Relaxed structures: LiAlSi

Films of LiAlSi with (001) faces were cut to different thicknesses. Each has the bulk's composition, and bare surfaces. The in-plane lattice was held at the bulk's, and all atoms relaxed.

LiAlSi (P4/nmm), relaxed in RPBE+D3 (VASP):
{"group": "P4/nmm", "origin": 2, "cell": {"a": 3.976, "c": 6.632}, "sites": [["Al", "2a", 0.25, 0.75, 0], ["Li", "2c", 0.25, 0.25, 0.3665], ["Si", "2c", 0.25, 0.25, 0.76]]}

The (001) surface of LiAlSi (P4/nmm), 6.6 Å film, relaxed in PBEsol (our DFT code):
6
Lattice="3.976 0 0 0 3.976 0 0 0 17.7656" pbc="T T F"
Li 1.988 0 6.651
Si 0 1.988 7.259
Al 0 0 8.883
Al 1.988 1.988 8.883
Si 1.988 0 10.507
Li 0 1.988 11.115

The (001) surface of LiAlSi (P4/nmm), 6.6 Å film, relaxed in RPBE+D3 (VASP):
6
Lattice="3.9762 0 0 0 3.9762 0 0 0 17.7656" pbc="T T F"
Li 1.988 0 6.576
Si 0 1.988 7.241
Al 0 0 8.883
Al 1.988 1.988 8.883
Si 1.988 0 10.525
Li 0 1.988 11.189

The (001) surface of LiAlSi (P4/nmm), 13.2 Å film, relaxed in PBEsol (our DFT code):
12
Lattice="3.976 0 0 0 3.976 0 0 0 24.3845" pbc="T T F"
Li 1.988 0 6.658
Si 0 1.988 7.278
Al 0 0 8.894
Al 1.988 1.988 8.894
Si 1.988 0 10.479
Li 0 1.988 11.254
Li 1.988 0 13.13
Si 0 1.988 13.905
Al 0 0 15.491
Al 1.988 1.988 15.491
Si 1.988 0 17.106
Li 0 1.988 17.726

The (001) surface of LiAlSi (P4/nmm), 13.2 Å film, relaxed in RPBE+D3 (VASP):
12
Lattice="3.9762 0 0 0 3.9762 0 0 0 24.3845" pbc="T T F"
Li 1.988 0 6.561
Si 0 1.988 7.24
Al 0 0 8.875
Al 1.988 1.988 8.875
Si 1.988 0 10.471
Li 0 1.988 11.299
Li 1.988 0 13.085
Si 0 1.988 13.914
Al 0 0 15.509
Al 1.988 1.988 15.509
Si 1.988 0 17.145
Li 0 1.988 17.823

The (001) surface of LiAlSi (P4/nmm), 19.9 Å film, relaxed in PBEsol (our DFT code):
18
Lattice="3.976 0 0 0 3.976 0 0 0 31.0034" pbc="T T F"
Li 1.988 0 6.651
Si 0 1.988 7.274
Al 0 0 8.892
Al 1.988 1.988 8.892
Si 1.988 0 10.48
Li 0 1.988 11.26
Li 1.988 0 13.123
Si 0 1.988 13.917
Al 0 0 15.502
Al 1.988 1.988 15.502
Si 1.988 0 17.086
Li 0 1.988 17.88
Li 1.988 0 19.743
Si 0 1.988 20.523
Al 0 0 22.112
Al 1.988 1.988 22.112
Si 1.988 0 23.729
Li 0 1.988 24.353

The (001) surface of LiAlSi (P4/nmm), 19.9 Å film, relaxed in RPBE+D3 (VASP):
18
Lattice="3.9762 0 0 0 3.9762 0 0 0 31.0034" pbc="T T F"
Li 1.988 0 6.548
Si 0 1.988 7.228
Al 0 0 8.865
Al 1.988 1.988 8.865
Si 1.988 0 10.462
Li 0 1.988 11.294
Li 1.988 0 13.069
Si 0 1.988 13.908
Al 0 0 15.502
Al 1.988 1.988 15.502
Si 1.988 0 17.095
Li 0 1.988 17.934
Li 1.988 0 19.709
Si 0 1.988 20.541
Al 0 0 22.139
Al 1.988 1.988 22.139
Si 1.988 0 23.775
Li 0 1.988 24.455
